Relaxed structures: Hf3Se5S

Biaxial strain was applied to a sheet of Hf3Se5S in its plane. Positive strain is tensile. Only the atoms relaxed in the strained cells.

A sheet of Hf3Se5S, relaxed in PBE (GPAW):
9
Lattice="0 -6.4906 0 5.621 3.2453 0 0 0 16.0223" pbc="T T F"
Se 1.874 -5.392 6.442
Se 3.762 -2.172 6.442
Se 5.606 1.073 6.442
Hf 1.874 -3.224 8.038
Hf 0.018 -0.011 8.038
Hf 3.729 -0.011 8.038
S 1.874 -1.082 9.422
Se 0 -4.327 9.62
Se 3.747 2.164 9.62

A sheet of Hf3Se5S, +0.8% biaxial strain in its plane, relaxed in PBE (GPAW):
9
Lattice="0 -6.5425 0 5.666 3.2712 0 0 0 16.0223" pbc="T T F"
Se 1.889 -5.434 6.455
Se 3.793 -2.19 6.455
Se 5.65 1.081 6.455
Hf 1.889 -3.249 8.038
Hf 0.019 -0.011 8.038
Hf 3.758 -0.011 8.038
S 1.889 -1.09 9.409
Se 0 -4.362 9.607
Se 3.777 2.181 9.607

A sheet of Hf3Se5S, +1.6% biaxial strain in its plane, relaxed in PBE (GPAW):
9
Lattice="0 -6.5944 0 5.7109 3.2972 0 0 0 16.0223" pbc="T T F"
Se 1.904 -5.476 6.468
Se 3.824 -2.208 6.468
Se 5.694 1.09 6.468
Hf 1.904 -3.273 8.038
Hf 0.021 -0.012 8.038
Hf 3.787 -0.012 8.038
S 1.904 -1.099 9.395
Se 0 -4.396 9.593
Se 3.807 2.198 9.593

A sheet of Hf3Se5S, +2.4% biaxial strain in its plane, relaxed in PBE (GPAW):
9
Lattice="0 -6.6463 0 5.7559 3.3232 0 0 0 16.0223" pbc="T T F"
Se 1.919 -5.519 6.482
Se 3.855 -2.225 6.482
Se 5.739 1.098 6.482
Hf 1.919 -3.298 8.038
Hf 0.022 -0.013 8.038
Hf 3.815 -0.013 8.038
S 1.919 -1.108 9.381
Se 0 -4.431 9.579
Se 3.837 2.215 9.579
